Tetragonal B2Te5 from first principles

This crystal was modelled from Ga2Te5 (I4/m) by replacing Ga by Tl, then replacing Tl by B.

The geometry is from PBEsol (VASP, 520 eV cutoff) under symmetry constraints. Single-point runs followed with the hybrid HSE03 (VASP). Values from the machine-learned potential PET-OMAD-S and r2SCAN+rVV10 (VASP) follow a separate relaxation.

Computing times, on virtual CPUs of a shared server
Method | k-points | One run
PBEsol (VASP) | 5×5×5 | 57 s on 1 CPU
r2SCAN+rVV10 (VASP) | 5×5×5 | 3.3 min on 6 CPUs
HSE03 (VASP) | 3×3×3 | 4.3 min on 1 CPU
PET-OMAD-S | n/a | under 1 s on 1 CPU
One run is the wall time to compute the 7-atom cell from scratch, at fixed geometry with those k-points, plus any analysis of its bands, orbitals and charges, which differs between methods.

The HSE03 k-mesh misses a band edge, which was reached by a step of 0.42 eV along the PBEsol bands. Spin-orbit coupling is left out of the properties listed below, though the crystal holds Te. In PBEsol, the conduction edge lies off the points of symmetry and was only roughly located, which at times puts the electron mass 10% or more off.

Property | Method and value
Band gap (eV) | PBEsol gives 0.58, HSE03 gives 0.97, r2SCAN+rVV10 gives 0.86
Formation energy (eV/atom) | PBEsol gives 0.208, PET-OMAD-S gives 0.236
Volume per atom (Å³) | PBEsol gives 25.43, PET-OMAD-S gives 25.45, r2SCAN+rVV10 gives 26.51
Bulk modulus (GPa) | PBEsol gives 28, PET-OMAD-S gives 30
Harmonic-mean electron mass (m_e) | PBEsol gives 0.311
Harmonic-mean hole mass (m_e) | PBEsol gives 0.29

In PBEsol the gap is indirect; the valence edge is mainly Te p; the conduction edge is mainly Te p. RPBE in the program GPAW disagrees on the harmonic-mean electron mass, giving 0.527 m_e. Local-orbital PBE in the program CP2K disagrees on the volume per atom, giving 28.67 Å³.

At 0 K, PBEsol finds no imaginary vibration at the zone centre. In PBEsol it is unstable against its elements.

{"space_group": "I4/m (No. 87)", "abc_angstrom": [7.647, 7.647, 6.088], "angles": [90, 90, 90], "sites": [["B", "4d", 0, 0.5, 0.25], ["Te", "8h", 0.1687, 0.3568, 0], ["Te", "2a", 0, 0, 0]]}

B has 4 Te at 2.28 Å.